Relaxed structures: MgCdIn4S8

The amount of Zn in MgCdIn4S8 was varied, by putting it in place of one In atom in cells of 28 and 14 atoms. In each cell the atoms and the lattice relaxed.

Zn substituting for In in MgCdIn4S8 (F-43m), 12.5% Zn, spin-polarized, relaxed in r2SCAN (VASP):
28
Lattice="5.4311 0 5.4311 5.3867 -0.0453 -5.3867 -0.0452 10.7834 0.0452" pbc="T T T"
S 4.109 4.075 -4.109
In 4.024 6.697 -4.024
S 3.884 9.308 -3.884
Mg 2.669 2.688 -2.669
Mg 8.048 7.998 -2.617
S 6.855 3.928 -1.424
S 3.848 6.788 -1.406
S 1.383 9.224 -1.383
S 4.111 1.239 -1.255
In 6.742 1.311 -1.311
S 1.281 4.192 -1.281
Zn 1.311 6.711 -1.311
In 3.987 9.381 -1.266
S 6.626 9.461 -1.195
Cd 5.41 5.43 0.021
Cd -0.026 10.759 0.026
S 1.261 6.696 1.245
S 6.686 1.239 1.32
In 1.355 4.093 1.334
In 4.062 1.331 1.369
In 6.697 9.381 1.444
S 4.078 9.49 1.353
S 1.45 1.461 1.456
S 3.962 3.941 1.469
S 6.837 6.788 1.583
S 3.975 1.461 3.981
In 4.097 4.093 4.076
S 4.186 6.696 4.171

Zn substituting for In in MgCdIn4S8 (F-43m), 12.5% Zn, spin-polarized, relaxed in PBE (VASP):
28
Lattice="5.4693 0 5.4693 5.43 -0.0429 -5.43 -0.0427 10.8906 0.0427" pbc="T T T"
S 4.143 4.121 -4.143
In 4.059 6.764 -4.059
S 3.919 9.397 -3.919
Mg 2.69 2.716 -2.69
Mg 8.113 8.081 -2.643
S 6.911 3.968 -1.441
S 3.874 6.86 -1.42
S 1.398 9.316 -1.398
S 4.144 1.25 -1.267
In 6.794 1.325 -1.325
S 1.292 4.237 -1.292
Zn 1.314 6.787 -1.314
In 4.02 9.476 -1.282
S 6.678 9.559 -1.209
Cd 5.452 5.486 0.017
Cd -0.022 10.869 0.022
S 6.736 1.25 1.325
In 1.365 4.132 1.339
S 1.271 6.757 1.252
In 4.093 1.343 1.376
In 6.752 9.476 1.449
S 4.112 9.587 1.357
S 1.463 1.479 1.467
S 3.993 3.976 1.476
S 6.89 6.86 1.595
S 4.002 1.479 4.007
In 4.13 4.132 4.104
S 4.217 6.757 4.198
